Relaxed structures: Sc3TaCo4

Biaxial strain was applied to Sc3TaCo4 in the (001) plane. Positive strain is tensile. The atoms and the rest of the lattice relaxed, so that the only stress is the imposed one.

Sc3TaCo4 (P4/mmm), relaxed in PBEsol (Quantum ESPRESSO):
{"group": "P4/mmm", "cell": {"a": 3.046, "c": 12.439}, "sites": [["Co", "2h", 0.5, 0.5, 0.1274], ["Co", "2h", 0.5, 0.5, 0.3893], ["Sc", "1a", 0, 0, 0], ["Sc", "2g", 0, 0, 0.2494], ["Ta", "1b", 0, 0, 0.5]]}

Sc3TaCo4 (P4/mmm), -2% biaxial strain in the (001) plane, relaxed in r2SCAN (VASP):
{"group": "P4/mmm", "cell": {"a": 3.012, "c": 12.893}, "sites": [["Co", "2h", 0.5, 0.5, 0.1271], ["Co", "2h", 0.5, 0.5, 0.3915], ["Sc", "1a", 0, 0, 0], ["Sc", "2g", 0, 0, 0.2487], ["Ta", "1b", 0, 0, 0.5]]}

Sc3TaCo4 (P4/mmm), -2% biaxial strain in the (001) plane, relaxed in PBEsol (Quantum ESPRESSO):
{"group": "P4/mmm", "cell": {"a": 2.985, "c": 12.759}, "sites": [["Co", "2h", 0.5, 0.5, 0.1269], ["Co", "2h", 0.5, 0.5, 0.3893], ["Sc", "1a", 0, 0, 0], ["Sc", "2g", 0, 0, 0.2484], ["Ta", "1b", 0, 0, 0.5]]}

Sc3TaCo4 (P4/mmm), -1% biaxial strain in the (001) plane, relaxed in r2SCAN (VASP):
{"group": "P4/mmm", "cell": {"a": 3.043, "c": 12.733}, "sites": [["Co", "2h", 0.5, 0.5, 0.1274], ["Co", "2h", 0.5, 0.5, 0.3913], ["Sc", "1a", 0, 0, 0], ["Sc", "2g", 0, 0, 0.2493], ["Ta", "1b", 0, 0, 0.5]]}

Sc3TaCo4 (P4/mmm), -1% biaxial strain in the (001) plane, relaxed in PBEsol (Quantum ESPRESSO):
{"group": "P4/mmm", "cell": {"a": 3.016, "c": 12.591}, "sites": [["Co", "2h", 0.5, 0.5, 0.1272], ["Co", "2h", 0.5, 0.5, 0.3894], ["Sc", "1a", 0, 0, 0], ["Sc", "2g", 0, 0, 0.2489], ["Ta", "1b", 0, 0, 0.5]]}

Sc3TaCo4 (P4/mmm), +1% biaxial strain in the (001) plane, relaxed in r2SCAN (VASP):
{"group": "P4/mmm", "cell": {"a": 3.104, "c": 12.445}, "sites": [["Co", "2h", 0.5, 0.5, 0.1277], ["Co", "2h", 0.5, 0.5, 0.3906], ["Sc", "1a", 0, 0, 0], ["Sc", "2g", 0, 0, 0.2502], ["Ta", "1b", 0, 0, 0.5]]}

Sc3TaCo4 (P4/mmm), +1% biaxial strain in the (001) plane, relaxed in PBEsol (Quantum ESPRESSO):
{"group": "P4/mmm", "cell": {"a": 3.076, "c": 12.306}, "sites": [["Co", "2h", 0.5, 0.5, 0.1275], ["Co", "2h", 0.5, 0.5, 0.3891], ["Sc", "1a", 0, 0, 0], ["Sc", "2g", 0, 0, 0.2495], ["Ta", "1b", 0, 0, 0.5]]}

Sc3TaCo4 (P4/mmm), +2% biaxial strain in the (001) plane, relaxed in r2SCAN (VASP):
{"group": "P4/mmm", "cell": {"a": 3.135, "c": 12.301}, "sites": [["Co", "2h", 0.5, 0.5, 0.1278], ["Co", "2h", 0.5, 0.5, 0.3902], ["Sc", "1a", 0, 0, 0], ["Sc", "2g", 0, 0, 0.2502], ["Ta", "1b", 0, 0, 0.5]]}

Sc3TaCo4 (P4/mmm), +2% biaxial strain in the (001) plane, relaxed in PBEsol (Quantum ESPRESSO):
{"group": "P4/mmm", "cell": {"a": 3.107, "c": 12.162}, "sites": [["Co", "2h", 0.5, 0.5, 0.1276], ["Co", "2h", 0.5, 0.5, 0.389], ["Sc", "1a", 0, 0, 0], ["Sc", "2g", 0, 0, 0.2494], ["Ta", "1b", 0, 0, 0.5]]}

Sc3TaCo4 (P4/mmm), +2% biaxial strain in the (001) plane, other dimensions held, relaxed in r2SCAN (VASP):
{"group": "P4/mmm", "cell": {"a": 3.135, "c": 12.58}, "sites": [["Co", "2h", 0.5, 0.5, 0.128], ["Co", "2h", 0.5, 0.5, 0.392], ["Sc", "1a", 0, 0, 0], ["Sc", "2g", 0, 0, 0.2504], ["Ta", "1b", 0, 0, 0.5]]}

Sc3TaCo4 (P4/mmm), +2% biaxial strain in the (001) plane, other dimensions held, relaxed in PBEsol (Quantum ESPRESSO):
{"group": "P4/mmm", "cell": {"a": 3.107, "c": 12.439}, "sites": [["Co", "2h", 0.5, 0.5, 0.1279], ["Co", "2h", 0.5, 0.5, 0.3908], ["Sc", "1a", 0, 0, 0], ["Sc", "2g", 0, 0, 0.2498], ["Ta", "1b", 0, 0, 0.5]]}
